Relaxed structures: Ga7AlAs8

In Ga7AlAs8, one Ga atom in 21 (site 1 of 3) was replaced by Ti, Fe or Sn. All runs used one cell of 48 atoms, in which the atoms and the lattice relaxed.

Ga7AlAs8 (Fmm2), relaxed in r2SCAN+rVV10:
{"group": "Fmm2", "cell": {"a": 7.99, "b": 15.972, "c": 11.294}, "sites": [["Al", "4a", 0, 0, 0.5], ["As", "8b", 0.25, 0.25, 0.3752], ["As", "8c", 0, 0.1248, 0.125], ["As", "8c", 0, 0.1252, 0.6249], ["As", "8d", 0.2499, 0, 0.3749], ["Ga", "4a", 0, 0, 0.9996], ["Ga", "8c", 0, 0.2497, 0.0002], ["Ga", "16e", 0.2498, 0.1252, 0.75]]}

Ti substituting for Ga (site 1 of 3) in Ga7AlAs8 (Fmm2), 1 in 21, spin-polarized, relaxed in r2SCAN:
{"group": "Fmm2", "cell": {"a": 16.035, "b": 24.063, "c": 11.384}, "sites": [["Al", "4a", 0, 0, 0.8335], ["Al", "8c", 0, 0.1665, 0.3338], ["As", "8b", 0.25, 0.25, 0.4591], ["As", "8c", 0, 0.0834, 0.9578], ["As", "8c", 0, 0.0845, 0.463], ["As", "8c", 0, 0.2499, 0.4582], ["As", "8d", 0.1251, 0, 0.7088], ["As", "8d", 0.1264, 0, 0.2038], ["As", "16e", 0.1247, 0.1665, 0.208], ["As", "16e", 0.1255, 0.1673, 0.7098], ["As", "16e", 0.2489, 0.0837, 0.4568], ["Ga", "8c", 0, 0.1668, 0.8337], ["Ga", "8d", 0.2498, 0, 0.3327], ["Ga", "16e", 0.1249, 0.2498, 0.0836], ["Ga", "16e", 0.1259, 0.0841, 0.5856], ["Ga", "16e", 0.1262, 0.0838, 0.0808], ["Ga", "16e", 0.2493, 0.1672, 0.3332], ["Ti", "4a", 0, 0, 0.3339]]}

Ti substituting for Ga (site 1 of 3) in Ga7AlAs8 (Fmm2), 1 in 21, spin-polarized, relaxed in PBEsol:
{"group": "Fmm2", "cell": {"a": 16.02, "b": 24.038, "c": 11.352}, "sites": [["Al", "4a", 0, 0, 0.8338], ["Al", "8c", 0, 0.1668, 0.3335], ["As", "8b", 0.25, 0.25, 0.4589], ["As", "8c", 0, 0.0834, 0.9584], ["As", "8c", 0, 0.084, 0.4609], ["As", "8c", 0, 0.2498, 0.9583], ["As", "8d", 0.1249, 0, 0.7083], ["As", "8d", 0.1256, 0, 0.2063], ["As", "16e", 0.125, 0.1665, 0.2081], ["As", "16e", 0.1252, 0.1671, 0.7094], ["As", "16e", 0.2493, 0.0836, 0.457], ["Ga", "8c", 0, 0.1666, 0.8337], ["Ga", "8d", 0.2497, 0, 0.8328], ["Ga", "16e", 0.1249, 0.2498, 0.0834], ["Ga", "16e", 0.1258, 0.0839, 0.5848], ["Ga", "16e", 0.126, 0.0836, 0.0816], ["Ga", "16e", 0.2496, 0.1671, 0.3331], ["Ti", "4a", 0, 0, 0.3342]]}

Ti substituting for Ga (site 1 of 3) in Ga7AlAs8 (Fmm2), 1 in 21, spin-polarized, relaxed in r2SCAN+rVV10:
{"group": "Fmm2", "cell": {"a": 15.978, "b": 23.976, "c": 11.347}, "sites": [["Al", "4a", 0, 0, 0.8335], ["Al", "8c", 0, 0.1664, 0.3338], ["As", "8b", 0.25, 0.25, 0.4592], ["As", "8c", 0, 0.0835, 0.9578], ["As", "8c", 0, 0.0844, 0.4633], ["As", "8c", 0, 0.2499, 0.4582], ["As", "8d", 0.1253, 0, 0.7089], ["As", "8d", 0.1264, 0, 0.2036], ["As", "16e", 0.1247, 0.1665, 0.208], ["As", "16e", 0.1255, 0.1673, 0.7098], ["As", "16e", 0.2489, 0.0837, 0.4567], ["Ga", "8c", 0, 0.1668, 0.8337], ["Ga", "8d", 0.2496, 0, 0.3328], ["Ga", "16e", 0.1249, 0.2498, 0.0835], ["Ga", "16e", 0.126, 0.0841, 0.5857], ["Ga", "16e", 0.1263, 0.0838, 0.0807], ["Ga", "16e", 0.2493, 0.1672, 0.3332], ["Ti", "4a", 0, 0, 0.3338]]}

Fe substituting for Ga (site 1 of 3) in Ga7AlAs8 (Fmm2), 1 in 21, spin-polarized, relaxed in r2SCAN:
{"group": "Fmm2", "cell": {"a": 16.025, "b": 24.045, "c": 11.331}, "sites": [["Al", "4a", 0, 0, 0.8335], ["Al", "8c", 0, 0.1664, 0.3339], ["As", "8b", 0.25, 0.25, 0.4583], ["As", "8c", 0, 0.0825, 0.4574], ["As", "8c", 0, 0.0832, 0.9586], ["As", "8c", 0, 0.25, 0.4583], ["As", "8d", 0.1235, 0, 0.2095], ["As", "8d", 0.1249, 0, 0.7082], ["As", "16e", 0.1249, 0.1667, 0.7084], ["As", "16e", 0.125, 0.1665, 0.2085], ["As", "16e", 0.2498, 0.0833, 0.4579], ["Fe", "4a", 0, 0, 0.3338], ["Ga", "8c", 0, 0.1666, 0.8337], ["Ga", "8d", 0.2496, 0, 0.3324], ["Ga", "16e", 0.1249, 0.0833, 0.5832], ["Ga", "16e", 0.1251, 0.2498, 0.0834], ["Ga", "16e", 0.1254, 0.0832, 0.0834], ["Ga", "16e", 0.2499, 0.1667, 0.8332]]}

Fe substituting for Ga (site 1 of 3) in Ga7AlAs8 (Fmm2), 1 in 21, spin-polarized, relaxed in PBEsol:
{"group": "Fmm2", "cell": {"a": 15.962, "b": 23.982, "c": 11.32}, "sites": [["Al", "4a", 0, 0, 0.8338], ["Al", "8c", 0, 0.1656, 0.3345], ["As", "8b", 0.25, 0.25, 0.4583], ["As", "8c", 0, 0.0803, 0.4546], ["As", "8c", 0, 0.0835, 0.9587], ["As", "8c", 0, 0.2497, 0.4586], ["As", "8d", 0.1202, 0, 0.2115], ["As", "8d", 0.1255, 0, 0.7078], ["As", "16e", 0.1248, 0.1667, 0.7084], ["As", "16e", 0.1251, 0.1663, 0.2083], ["As", "16e", 0.2494, 0.0831, 0.458], ["Fe", "4a", 0, 0, 0.3336], ["Ga", "8c", 0, 0.1669, 0.8338], ["Ga", "8d", 0.2483, 0, 0.3321], ["Ga", "16e", 0.1239, 0.0834, 0.5826], ["Ga", "16e", 0.1251, 0.2498, 0.0837], ["Ga", "16e", 0.1255, 0.0825, 0.084], ["Ga", "16e", 0.2499, 0.1665, 0.8333]]}

Fe substituting for Ga (site 1 of 3) in Ga7AlAs8 (Fmm2), 1 in 21, spin-polarized, relaxed in r2SCAN+rVV10:
{"group": "Fmm2", "cell": {"a": 15.969, "b": 23.962, "c": 11.292}, "sites": [["Al", "4a", 0, 0, 0.1669], ["Al", "8c", 0, 0.1663, 0.6672], ["As", "8b", 0.25, 0.25, 0.2916], ["As", "8c", 0, 0.0825, 0.7908], ["As", "8c", 0, 0.0833, 0.292], ["As", "8c", 0, 0.25, 0.2917], ["As", "8d", 0.1235, 0, 0.5429], ["As", "8d", 0.125, 0, 0.0415], ["As", "16e", 0.1249, 0.1667, 0.0417], ["As", "16e", 0.1251, 0.1665, 0.5418], ["As", "16e", 0.2498, 0.0833, 0.7912], ["Fe", "4a", 0, 0, 0.6671], ["Ga", "8c", 0, 0.1666, 0.167], ["Ga", "8d", 0.2496, 0, 0.6657], ["Ga", "16e", 0.1249, 0.0833, 0.9165], ["Ga", "16e", 0.1251, 0.2498, 0.4168], ["Ga", "16e", 0.1254, 0.0832, 0.4167], ["Ga", "16e", 0.2499, 0.1667, 0.1665]]}

Sn substituting for Ga (site 1 of 3) in Ga7AlAs8 (Fmm2), 1 in 21, relaxed in r2SCAN:
{"group": "Fmm2", "cell": {"a": 16.145, "b": 24.18, "c": 11.408}, "sites": [["Al", "4a", 0, 0, 0.1667], ["Al", "8c", 0, 0.1685, 0.6646], ["As", "8b", 0.25, 0.25, 0.2923], ["As", "8c", 0, 0.0832, 0.291], ["As", "8c", 0, 0.0884, 0.7994], ["As", "8c", 0, 0.2497, 0.2918], ["As", "8d", 0.1243, 0, 0.042], ["As", "8d", 0.1323, 0, 0.5343], ["As", "16e", 0.1251, 0.167, 0.5417], ["As", "16e", 0.1252, 0.1673, 0.0431], ["As", "16e", 0.2496, 0.0839, 0.7904], ["Ga", "8c", 0, 0.1666, 0.167], ["Ga", "8d", 0.2475, 0, 0.1684], ["Ga", "16e", 0.125, 0.2499, 0.9161], ["Ga", "16e", 0.1254, 0.0852, 0.4137], ["Ga", "16e", 0.1275, 0.084, 0.9198], ["Ga", "16e", 0.2497, 0.1674, 0.6663], ["Sn", "4a", 0, 0, 0.6668]]}

Sn substituting for Ga (site 1 of 3) in Ga7AlAs8 (Fmm2), 1 in 21, relaxed in PBEsol:
{"group": "Fmm2", "cell": {"a": 16.122, "b": 24.148, "c": 11.391}, "sites": [["Al", "4a", 0, 0, 0.1667], ["Al", "8c", 0, 0.1685, 0.6644], ["As", "8b", 0.25, 0.25, 0.2923], ["As", "8c", 0, 0.0833, 0.2911], ["As", "8c", 0, 0.0884, 0.7998], ["As", "8c", 0, 0.2496, 0.2919], ["As", "8d", 0.1245, 0, 0.0419], ["As", "8d", 0.1324, 0, 0.5341], ["As", "16e", 0.1251, 0.1673, 0.0431], ["As", "16e", 0.1253, 0.1671, 0.5416], ["As", "16e", 0.2496, 0.0839, 0.7904], ["Ga", "8c", 0, 0.1667, 0.167], ["Ga", "8d", 0.2476, 0, 0.1686], ["Ga", "16e", 0.125, 0.2499, 0.9161], ["Ga", "16e", 0.1254, 0.0852, 0.4138], ["Ga", "16e", 0.1277, 0.084, 0.9198], ["Ga", "16e", 0.2499, 0.1674, 0.6663], ["Sn", "4a", 0, 0, 0.6669]]}

Sn substituting for Ga (site 1 of 3) in Ga7AlAs8 (Fmm2), 1 in 21, relaxed in r2SCAN+rVV10:
{"group": "Fmm2", "cell": {"a": 16.088, "b": 24.095, "c": 11.368}, "sites": [["Al", "4a", 0, 0, 0.1667], ["Al", "8c", 0, 0.1685, 0.6646], ["As", "8b", 0.25, 0.25, 0.2923], ["As", "8c", 0, 0.0832, 0.2911], ["As", "8c", 0, 0.0884, 0.7996], ["As", "8c", 0, 0.2496, 0.2919], ["As", "8d", 0.1243, 0, 0.0419], ["As", "8d", 0.1324, 0, 0.5342], ["As", "16e", 0.1252, 0.167, 0.5417], ["As", "16e", 0.1252, 0.1673, 0.0432], ["As", "16e", 0.2495, 0.0839, 0.7903], ["Ga", "8c", 0, 0.1666, 0.167], ["Ga", "8d", 0.2475, 0, 0.1684], ["Ga", "16e", 0.125, 0.2499, 0.9161], ["Ga", "16e", 0.1255, 0.0852, 0.4137], ["Ga", "16e", 0.1276, 0.084, 0.9198], ["Ga", "16e", 0.2498, 0.1674, 0.6663], ["Sn", "4a", 0, 0, 0.6668]]}
